AuB3P3 (Pm)

AuB3P3 was built from AgB3P3 (Pm; itself made from LiC6 by substitution) by replacing Ag by Au.

How was it computed?
We optimised the atoms and lattice with plane-wave PBE in VASP, keeping the symmetry. For comparison we relaxed it with the machine-learned potential PET-OMAD-S.

Computing times, on virtual CPUs of a shared server
Method | k-points | One run
PBE (VASP) | 8×9×8 | 2.6 min on 1 CPU
rSCAN (VASP) | 8×9×8 | 4.4 min on 2 CPUs
PET-OMAD-S | n/a | under 1 s on 1 CPU
One run is the wall time to compute the 7-atom cell from scratch, at fixed geometry with those k-points, plus any analysis of its bands, orbitals and charges, which differs between methods.

A machine-learned potential finds that this structure, once disturbed, distorts and gains at least 21 meV per atom. The density of states is a broadened average over interpolated bands, and can be 20% or more from the value at the Fermi level itself. The formation energy's elemental references include orthorhombic P.

Where are the atoms?
The crystal is monoclinic (Pm). Its primitive cell in POSCAR format:
AuB3P3
1.0
5.6903 0 0.0198
0 4.1592 0
-2.8281 0 4.895
B P Au
3 3 1
Direct
0.0229 0.5 0.6188
0.7073 0.5 0.9907
0.0044 0.5 0.3135
0.3372 0.5 0.307
0.7181 0.5 0.6593
0.3508 0.5 0.9421
0.8592 0 0.1687

What is known of its stability?
At 0 K, PET-OMAD-S finds it unstable, with imaginary vibration at the zone centre (down to 127i cm⁻¹). In PBE it is unstable against its elements.

What does the calculation predict?
Property | Method and value
Formation energy (eV/atom) | PBE gives 0.149, PET-OMAD-S gives 0.193
Volume per atom (Å³) | PBE gives 16.58, PET-OMAD-S gives 16.25
Density of states at E_F (states/eV per atom) | PBE gives 0.16

It has no band gap in PBE.